Hf2TiFe6Sn3 (Immm)

This crystal was derived from TiRu2Sn (Fm-3m) by replacing Ru by Fe, then replacing 66.7% of the Ti by Hf in an ordered pattern.

Method
We optimised the atoms and lattice with plane-wave r2SCAN in our DFT code, keeping the symmetry. For comparison we relaxed it with the hybrid HSE06 (our DFT code) and PBEsol (our DFT code).

Computing times, on virtual CPUs of a shared AMD EPYC server
Method | k-points | One run
r2SCAN (our DFT code) | 7×7×7 | 2.7 min on 1 CPU
PBEsol (our DFT code) | 7×7×7 | 88 s on 1 CPU
MVS (VASP) | 7×7×7 | not given
SCAN (VASP) | 7×7×7 | not given
HISS (our DFT code) | 4×4×4 | 2.2 min on 2 CPUs
HSE06 (our DFT code) | 4×4×4 | 2.3 min on 2 CPUs
One run is the wall time to compute the 12-atom cell from scratch, at fixed geometry with those k-points, plus any analysis of its bands, orbitals and charges, which differs between methods. Semilocal runs correct the energies, forces and stresses of HISS (our DFT code) and HSE06 (our DFT code) for a coarse k-mesh, and a single run's time leaves them out.

The properties listed below are for a state with no moment on Fe. The HSE06 k-mesh is coarse, which can put its gap about 0.05 eV off. The density of states is a broadened average over interpolated bands, and can be 20% or more from the value at the Fermi level itself.

Structure
data_Hf2TiFe6Sn3
_symmetry_space_group_name_H-M 'Immm'
_symmetry_Int_Tables_number 71
_cell_length_a 4.317
_cell_length_b 6.108
_cell_length_c 12.953
_cell_angle_alpha 90
_cell_angle_beta 90
_cell_angle_gamma 90
loop_
_atom_site_label
_atom_site_fract_x
_atom_site_fract_y
_atom_site_fract_z
Hf1 0 0 0.1663
Ti1 0 0 0.5
Fe1 0 0.2461 0.3358
Fe2 0 0.257 0
Sn1 0.5 0 0
Sn2 0 0.5 0.166

Stability
At 0 K, r2SCAN finds no imaginary vibration at the zone centre. Its r2SCAN energy of mixing from TiFe2Sn and HfFe2Sn in the Fm-3m structure is +7 meV/atom.

Properties
Band gap (eV): r2SCAN gives 0.37, HSE06 gives 1.58, PBEsol gives 0.00
Formation energy (eV/atom): r2SCAN gives −0.042, HSE06 gives 0.173, PBEsol gives −0.322
Volume per atom (Å³): r2SCAN gives 14.23, HSE06 gives 14.12, PBEsol gives 14.02
Bulk modulus (GPa): PBEsol gives 200
Density of states within 0.4 eV of E_F (states/eV per atom): PBEsol gives 0.53
Shear modulus (GPa): PBEsol gives 117

In r2SCAN the gap is nearly direct in this ordered cell; the valence edge is mainly Fe d and Hf d; the conduction edge is mainly Fe d. The hybrid HISS in our DFT code disagrees on the band gap, giving 2.18 eV.